Monoclinic Ti3W9Al4 from first principles

The starting structure is that of Nb3Mo3Al2 (R32), with Nb replaced by equal parts of Ti and W and Mo replaced by W in one ordered arrangement.

How was it computed?
We optimised the atoms and lattice with plane-wave PBE in VASP, keeping the symmetry. For comparison we relaxed it with the machine-learned potential MACE-MPA-0.

Computing times, on virtual CPUs of a shared server
Method | k-points | One run
PBE (VASP) | 6×6×3 | 3 min on 8 CPUs
revTPSS (VASP) | 6×6×3 | 4.3 min on 6 CPUs
MACE-MPA-0 | n/a | 1.3 s on 1 CPU
One run is the wall time to compute the 16-atom cell from scratch, at fixed geometry with those k-points, plus any analysis of its bands, orbitals and charges, which differs between methods.

The density of states is a broadened average over interpolated bands, and can be 20% or more from the value at the Fermi level itself. The k-mesh alone can make changes of about 3% in the density of states, so its trend here is hardly resolved.

Where are the atoms?
The crystal is monoclinic (C2). Its primitive cell in extended XYZ format, in Å:
16
Lattice="-5.016 0.0002 -0.0001 0.0142 -5.0159 -0.0001 0.0196 0.0196 9.9882" pbc="T T T"
Al -3.733 -3.753 1.235
Al -1.24 -1.252 8.753
Al -3.737 -3.738 6.218
Al -1.255 -1.249 3.77
Ti -3.763 -2.493 8.718
Ti -2.499 -1.226 1.27
Ti -1.224 -3.761 4.994
W -1.205 -3.8 0
W -3.752 0.006 8.723
W -4.999 -1.244 1.265
W -1.233 -3.755 7.457
W -3.761 -2.503 3.721
W -2.49 -1.229 6.267
W -3.75 -4.997 3.728
W 0.004 -1.232 6.26
W -1.231 -3.753 2.531

What is known of its stability?
At 0 K, MACE-MPA-0 finds no imaginary vibration in a supercell of 64 atoms.

What does the calculation predict?
Formation energy (eV/atom): PBE gives −0.124, MACE-MPA-0 gives −0.150
Volume per atom (Å³): PBE gives 15.71, MACE-MPA-0 gives 15.59
Bulk modulus (GPa): MACE-MPA-0 gives 228
Density of states within 0.4 eV of E_F (states/eV per atom): PBE gives 0.72

It has no band gap in PBE, and the states at the Fermi level are mainly W d and Ti d. The force field EAM disagrees on the volume per atom, giving 17.07 Å³.